Hexagonal PuAl2 from first principles

This crystal was modelled from PuGa2 (P6/mmm) by replacing Ga by Al.

Method
We optimised the atoms and lattice with plane-wave PBEsol in our DFT code, keeping the symmetry. We then ran the hybrid HISS (our DFT code) on the result.

Computing times, on virtual CPUs of a shared AMD EPYC server
Method | k-points | One run
PBEsol (our DFT code) | 10×10×12 | 24 s on 1 CPU
r2SCAN+SOC (VASP) | 10×10×12 | not given
rMS-RPBEl (VASP) | 10×10×12 | not given
r2SCAN (VASP) | 10×10×12 | not given
HISS (our DFT code) | 8×8×10 | 78 s on 12 CPUs
One run is the wall time to compute the 3-atom cell from scratch, at fixed geometry with those k-points, plus any analysis of its bands, orbitals and charges, which differs between methods.

In compounds of U, Np and Pu the orbital moment opposes the spin and is usually the larger, so a spin moment doesn't compare with a measured moment. Several 5f metals to which DFT gives moments, such as δ-Pu and UAl2, really have no magnetic order. Spin-orbit coupling is strong in a 5f shell, and a method leaves it out unless its name or settings say otherwise. Energies that count from Pu use its fcc form with parallel spins, and not the stable α phase. PBEsol: Without a Hubbard U, the 5f levels lie too near the Fermi level, and PBEsol's volumes for magnetic 5f compounds are typically 4 to 5% below the measured ones. HISS: A partly filled 5f shell can settle in one of several states, which need not be the lowest, nor the same in every cell. HISS tends to make a metal's bands too wide and its moments too large, so a GGA is often nearer to measurement. HISS is a doubly range-separated hybrid on PBE, with exact exchange only at middle range. Bulk PuAl2 was computed with parallel spins. At its relaxed geometry under PBEsol, the lower of two antiparallel starts ends about 140 meV per magnetic atom lower, so the moment, gap and stability given are not the ground state's.

Structure
{"space_group": "P6/mmm (No. 191)", "abc_angstrom": [4.692, 4.692, 2.994], "angles": [90, 90, 120], "sites": [["Al", "2d", 0.3333, 0.6667, 0.5], ["Pu", "1a", 0, 0, 0]]}

Properties
Method | Formation energy (eV/atom) | Spin moment per atom (μB) | Volume per atom (Å³) | Bulk modulus (GPa)
PBEsol | −0.393 | 1.71 | 19.03 | 68
HISS | n/a | 1.75 | n/a | n/a

It has no band gap in PBEsol, and the states at the Fermi level are mainly Pu f. It has none in HISS either. The machine-learned potential SevenNet-l3i5 disagrees on the bulk modulus, giving 206 GPa. r2SCAN in the program VASP disagrees on the volume per atom, giving 20.41 Å³. The hybrid HSE06 in our DFT code has no result, as it relaxes the crystal to another structure.

Experiment
A sample of this composition has been made, with a cell that fits Fd-3m (quoted by Ellinger et al., 1968).

Stability
At 0 K, PBEsol finds no imaginary vibration at the zone centre, though the machine-learned potential SevenNet-l3i5 finds it unstable, with imaginary vibration in a supercell of 48 atoms (down to 89i cm⁻¹).